Tetragonal IrNi2AgAl4 from first principles

This crystal was modelled from RuNi2AgAl4 (P4/mmm; itself made from RuNiAl2 by substitution) by replacing Ru by Ir.

Structure relaxed by LDA in the program VASP. Relaxed separately: the machine-learned potential PET-OMat-S.

Computing times, on virtual CPUs of a shared server
Method | k-points | One run
LDA (VASP) | 9×9×6 | 97 s on 1 CPU
revTPSS (VASP) | 9×9×6 | 5.6 min on 2 CPUs
PET-OMat-S | n/a | under 1 s on 1 CPU
One run is the wall time to compute the 8-atom cell from scratch, at fixed geometry with those k-points, plus any analysis of its bands, orbitals and charges, which differs between methods.

The density of states is a broadened average over interpolated bands, and can be 20% or more from the value at the Fermi level itself. The properties listed below are for a state with no moment on Ni.

The crystal is tetragonal, P4/mmm (No. 123), with a = 4.189 Å, c = 5.899 Å. Its sites are Al 4i (0, 1/2, 0.258); Ni 1a (0, 0, 0), 1d (1/2, 1/2, 1/2); Ir 1b (0, 0, 1/2); Ag 1c (1/2, 1/2, 0).

At 0 K, PET-OMat-S finds no imaginary vibration in a supercell of 64 atoms.

Method | Formation energy (eV/atom) | Volume per atom (Å³) | Bulk modulus (GPa) | Density of states at E_F (states/eV per atom)
LDA | −0.559 | 12.94 | n/a | 0.42
PET-OMat-S | −0.516 | 13.60 | 153 | n/a

It has no band gap in LDA, and the states at the Fermi level are mainly Ni d and Ir d.